Computed properties of InGaB5Sb7 (R3m)

This crystal was derived from InGaAl5P7 (R3m; itself made from AlP by substitution) by replacing P by Sb, then replacing Al by B.

How was it computed?
r2SCAN: meta-GGA DFT (our DFT code), gave the structure
PBEsol: plane-wave DFT (our DFT code), relaxed for itself
PET-OMat-S: machine-learned potential, relaxed for itself

Computing times, on virtual CPUs of a shared AMD EPYC server
Method | k-points | One run
r2SCAN (our DFT code) | 8×8×8 | 3 min on 2 CPUs
r2SCAN (VASP) | 8×8×8 | not given
PBEsol (our DFT code) | 8×8×8 | 3.1 min on 1 CPU
r2SCAN (our DFT code, second run) | 8×8×8 | 3.1 min on 1 CPU
HSE06 (our DFT code) | 5×5×5 | 2.1 min on 8 CPUs
HSE06 (VASP) | 5×5×5 | not given
PET-OMat-S | n/a | under 1 s on 1 CPU
One run is the wall time to compute the 14-atom cell from scratch, at fixed geometry with those k-points, plus any analysis of its bands, orbitals and charges, which differs between methods.

An atom moved by 1.3 Å as the cell relaxed, so its bonds may not be those that it was built with. A machine-learned potential finds that this structure, once disturbed, distorts and gains at least 23 meV per atom. The density of states is a broadened average over interpolated bands, and can be 20% or more from the value at the Fermi level itself.

Where are the atoms?
The crystal is trigonal (R3m). Its primitive cell in extended XYZ format, in Å:
14
Lattice="-1.8658 3.2316 0 -1.8658 -3.2316 0 1.8658 -1.0772 25.6" pbc="T T T"
B 0 0 1.07
B 0 -2.154 17.127
B -1.866 -1.077 14.069
B 0 0 11.043
B -1.866 -1.077 4.099
Sb -1.866 1.077 0.271
Sb 0 -2.154 19.383
Sb -1.866 -1.077 16.36
Sb 0 0 13.33
Sb -1.866 1.077 10.293
Sb -1.866 -1.077 6.363
Sb 0 0 3.324
Ga -1.866 1.077 7.673
In 0 0 22.796

What does the calculation predict?
Formation energy (eV/atom): r2SCAN gives 0.340, PBEsol gives 0.385, PET-OMat-S gives 0.389
Volume per atom (Å³): r2SCAN gives 22.05, PBEsol gives 21.35, PET-OMat-S gives 21.94
Density of states within 0.4 eV of E_F (states/eV per atom): r2SCAN gives 0.17, PBEsol gives 0.21

It has no band gap in r2SCAN, and the states at the Fermi level are mainly Sb p and In p.

What is known of its stability?
At 0 K, PET-OMat-S finds it unstable, with imaginary vibration in a supercell of 56 atoms (down to 58i cm⁻¹). In r2SCAN it is unstable against its elements.